Relaxed structures: MoSSe

One point defect at a time was put into MoSSe: Mo vacancy (next to 6 Se); S-on-Mo antisite (next to 6 Se). The perfect cell has 24 atoms. Its lattice was held, and the atoms relaxed.

A neutral Mo vacancy (next to 6 Se) in MoSSe (P-6m2), 24-atom cell, relaxed in rVV10 (VASP):
{"group": "P-6m2", "cell": {"a": 6.57, "c": 12.77}, "sites": [["Mo", "1d", "1/3", "2/3", 0.5], ["Mo", "3j", 0.0041, 0.5021, 0], ["Mo", "3k", 0.3333, 0.1667, 0.5], ["S", "2g", 0, 0, 0.3782], ["S", "6n", 0.5001, 0.0001, 0.378], ["Se", "2h", "1/3", "2/3", 0.1354], ["Se", "6n", 0.3234, 0.1617, 0.1314]]}

A neutral S-on-Mo antisite (next to 6 Se) in MoSSe (P-6m2), 24-atom cell, spin-polarized, relaxed in r2SCAN+D3(BJ) (our DFT code):
{"group": "Amm2", "cell": {"a": 12.683, "b": 6.465, "c": 11.197}, "sites": [["Mo", "2a", 0, 0, 0.3385], ["Mo", "2a", 0, 0, 0.8383], ["Mo", "2b", 0.5, 0, 0.1759], ["Mo", "4d", 0, 0.25, 0.5881], ["Mo", "4e", 0.5, 0.2403, 0.9219], ["S", "2b", 0.5, 0, 0.5932], ["S", "4c", 0.1208, 0, 0.6716], ["S", "4c", 0.1209, 0, 0.1717], ["S", "8f", 0.1211, 0.2498, 0.9215], ["Se", "4c", 0.3676, 0, 0.3395], ["Se", "4c", 0.3688, 0, 0.8357], ["Se", "8f", 0.3632, 0.2371, 0.0882]]}

A neutral S-on-Mo antisite (next to 6 Se) in MoSSe (P-6m2), 24-atom cell, spin-polarized, relaxed in rVV10 (VASP):
{"group": "Amm2", "cell": {"a": 12.77, "b": 6.57, "c": 11.379}, "sites": [["Mo", "2a", 0, 0, 0.3388], ["Mo", "2a", 0, 0, 0.8385], ["Mo", "2b", 0.5, 0, 0.1769], ["Mo", "4d", 0, 0.25, 0.0883], ["Mo", "4e", 0.5, 0.2389, 0.9223], ["S", "2b", 0.5, 0, 0.5904], ["S", "4c", 0.1217, 0, 0.6718], ["S", "4c", 0.1217, 0, 0.172], ["S", "8f", 0.122, 0.2498, 0.9217], ["Se", "4c", 0.3656, 0, 0.3401], ["Se", "4c", 0.3666, 0, 0.8348], ["Se", "8f", 0.3599, 0.2347, 0.088]]}
